Relaxed structures: PtMn

In PtMn, every Pt atom was replaced by Al, Ni, Pd or Au. Each began in the structure of PtMn, and the atoms and the lattice relaxed within its symmetry.

PtMn (P4/mmm), spin-polarized, relaxed in PBE (SIESTA):
{"group": "P4/mmm", "cell": {"a": 2.827, "c": 3.684}, "sites": [["Mn", "1a", 0, 0, 0], ["Pt", "1d", 0.5, 0.5, 0.5]]}

NiMn (P4/mmm), spin-polarized, relaxed in r2SCAN (our DFT code):
{"group": "P4/mmm", "cell": {"a": 2.617, "c": 3.492}, "sites": [["Mn", "1a", 0, 0, 0], ["Ni", "1d", 0.5, 0.5, 0.5]]}

AuMn (Pm-3m), spin-polarized, relaxed in PBEsol (VASP):
{"group": "Pm-3m", "cell": {"a": 3.137}, "sites": [["Au", "1b", 0.5, 0.5, 0.5], ["Mn", "1a", 0, 0, 0]]}

NiMn (P4/mmm), held on the lattice of PtMn, spin-polarized, relaxed in PBEsol (VASP):
{"group": "P4/mmm", "cell": {"a": 2.742, "c": 3.696}, "sites": [["Mn", "1a", 0, 0, 0], ["Ni", "1d", 0.5, 0.5, 0.5]]}

NiMn (P4/mmm), held on the lattice of PtMn, spin-polarized, relaxed in r2SCAN (our DFT code):
{"group": "P4/mmm", "cell": {"a": 2.84, "c": 3.661}, "sites": [["Mn", "1a", 0, 0, 0], ["Ni", "1d", 0.5, 0.5, 0.5]]}
